Relaxed structures: La8P3NS3

In La8P3NS3, a fraction x of the P atoms was replaced by As. Every composition used one cell of 15 atoms with 3 of these sites, and the atoms and the lattice relaxed.

La8P3NS3 (R-3m), relaxed in r2SCAN (VASP):
{"group": "R-3m", "cell": {"a": 8.375, "c": 20.301}, "sites": [["La", "6c", 0, 0, 0.2487], ["La", "18h", 0.0298, 0.5149, 0.744], ["N", "3a", 0, 0, 0], ["P", "9d", 0, 0.5, 0.5], ["S", "9e", 0, 0.5, 0]]}

La8P3NS3 (R-3m), relaxed in GAM (VASP):
{"group": "R-3m", "cell": {"a": 8.441, "c": 20.509}, "sites": [["La", "6c", 0, 0, 0.2483], ["La", "18h", 0.027, 0.5135, 0.7453], ["N", "3a", 0, 0, 0], ["P", "9d", 0, 0.5, 0.5], ["S", "9e", 0, 0.5, 0]]}

La8AsP2NS3 (C2/m), relaxed in PBEsol (Quantum ESPRESSO):
{"group": "C2/m", "cell": {"a": 14.249, "b": 8.267, "c": 8.284, "beta": 124.83}, "sites": [["As", "2c", 0, 0, 0.5], ["La", "4i", 0.2276, 0, 0.2257], ["La", "4i", 0.2477, 0.5, 0.2459], ["La", "8j", 0.001, 0.2283, 0.777], ["N", "2a", 0, 0, 0], ["P", "4e", 0.25, 0.25, 0], ["S", "2b", 0, 0.5, 0], ["S", "4f", 0.25, 0.25, 0.5]]}

La8AsP2NS3 (C2/m), relaxed in GAM (VASP):
{"group": "C2/m", "cell": {"a": 14.584, "b": 8.453, "c": 8.476, "beta": 124.88}, "sites": [["As", "2c", 0, 0, 0.5], ["La", "4i", 0.2327, 0, 0.2283], ["La", "4i", 0.2477, 0.5, 0.2441], ["La", "8j", 0.0023, 0.2315, 0.7747], ["N", "2a", 0, 0, 0], ["P", "4e", 0.25, 0.25, 0], ["S", "2b", 0, 0.5, 0], ["S", "4f", 0.25, 0.25, 0.5]]}

La8As2PNS3 (C2/m), relaxed in PBEsol (Quantum ESPRESSO):
{"group": "C2/m", "cell": {"a": 14.358, "b": 8.342, "c": 8.264, "beta": 125.1}, "sites": [["As", "4f", 0.25, 0.25, 0.5], ["La", "4i", 0.2248, 0, 0.2206], ["La", "4i", 0.249, 0, 0.7534], ["La", "8j", 0.0021, 0.2252, 0.7748], ["N", "2a", 0, 0, 0], ["P", "2c", 0, 0, 0.5], ["S", "2b", 0, 0.5, 0], ["S", "4e", 0.25, 0.25, 0]]}

La8As2PNS3 (C2/m), relaxed in GAM (VASP):
{"group": "C2/m", "cell": {"a": 14.712, "b": 8.542, "c": 8.468, "beta": 125.1}, "sites": [["As", "4f", 0.25, 0.25, 0.5], ["La", "4i", 0.227, 0, 0.2232], ["La", "4i", 0.2481, 0, 0.7527], ["La", "8j", 0.002, 0.228, 0.769], ["N", "2a", 0, 0, 0], ["P", "2c", 0, 0, 0.5], ["S", "2b", 0, 0.5, 0], ["S", "4e", 0.25, 0.25, 0]]}

La8As3NS3 (R-3m), relaxed in PBEsol (Quantum ESPRESSO):
{"group": "R-3m", "cell": {"a": 8.334, "c": 20.415}, "sites": [["As", "9d", 0, 0.5, 0.5], ["La", "6c", 0, 0, 0.2521], ["La", "18h", 0.0309, 0.5155, 0.7403], ["N", "3a", 0, 0, 0], ["S", "9e", 0, 0.5, 0]]}

La8As3NS3 (R-3m), relaxed in GAM (VASP):
{"group": "R-3m", "cell": {"a": 8.551, "c": 20.945}, "sites": [["As", "9d", 0, 0.5, 0.5], ["La", "6c", 0, 0, 0.2523], ["La", "18h", 0.027, 0.5135, 0.7414], ["N", "3a", 0, 0, 0], ["S", "9e", 0, 0.5, 0]]}
